Relaxed structures: Cr2PBr2I

Shear strain was applied to Cr2PBr2I between [100] and [001]. The strain is the decrease of the right angle between them, in hundredths of a radian. Indices refer to the conventional cell of the ordered crystal (Pmm2). Only the atoms relaxed in the strained cells.

Cr2PBr2I (Pmm2), spin-polarized, unstable to distortion according to a learned potential, relaxed in rev-vdW-DF2 (VASP):
{"group": "Pmm2", "cell": {"a": 3.658, "b": 5.363, "c": 7.466}, "sites": [["Br", "1a", 0, 0, 0.6386], ["Br", "1d", 0.5, 0.5, 0.3575], ["Cr", "1b", 0, 0.5, 0.1016], ["Cr", "1c", 0.5, 0, 0.8612], ["I", "1a", 0, 0, 0.134], ["P", "1d", 0.5, 0.5, 0.9071]]}

Cr2PBr2I (Pmm2), +1.5% shear strain between [100] and [001], spin-polarized, relaxed in rev-vdW-DF2 (VASP):
{"group": "Pm", "cell": {"a": 3.658, "b": 5.362, "c": 7.464, "beta": 90.86}, "sites": [["Br", "1a", 0.9917, 0, 0.6386], ["Br", "1b", 0.5077, 0.5, 0.3576], ["Cr", "1a", 0.4978, 0, 0.8612], ["Cr", "1b", 0.0013, 0.5, 0.1015], ["I", "1a", 0.0058, 0, 0.1342], ["P", "1b", 0.4958, 0.5, 0.907]]}

Cr2PBr2I (Pmm2), +3% shear strain between [100] and [001], spin-polarized, relaxed in rev-vdW-DF2 (VASP):
{"group": "Pm", "cell": {"a": 3.658, "b": 5.362, "c": 7.465, "beta": 91.72}, "sites": [["Br", "1a", 0.9833, 0, 0.6387], ["Br", "1b", 0.5153, 0.5, 0.3574], ["Cr", "1a", 0.4956, 0, 0.8613], ["Cr", "1b", 0.0025, 0.5, 0.1014], ["I", "1a", 0.0117, 0, 0.1344], ["P", "1b", 0.4917, 0.5, 0.9068]]}

Cr2PBr2I (Pmm2), +4.5% shear strain between [100] and [001], spin-polarized, relaxed in rev-vdW-DF2 (VASP):
{"group": "Pm", "cell": {"a": 3.659, "b": 5.362, "c": 7.466, "beta": 92.58}, "sites": [["Br", "1a", 0.9747, 0, 0.639], ["Br", "1b", 0.5232, 0.5, 0.3571], ["Cr", "1a", 0.4932, 0, 0.8616], ["Cr", "1b", 0.0039, 0.5, 0.101], ["I", "1a", 0.0174, 0, 0.1348], ["P", "1b", 0.4876, 0.5, 0.9065]]}
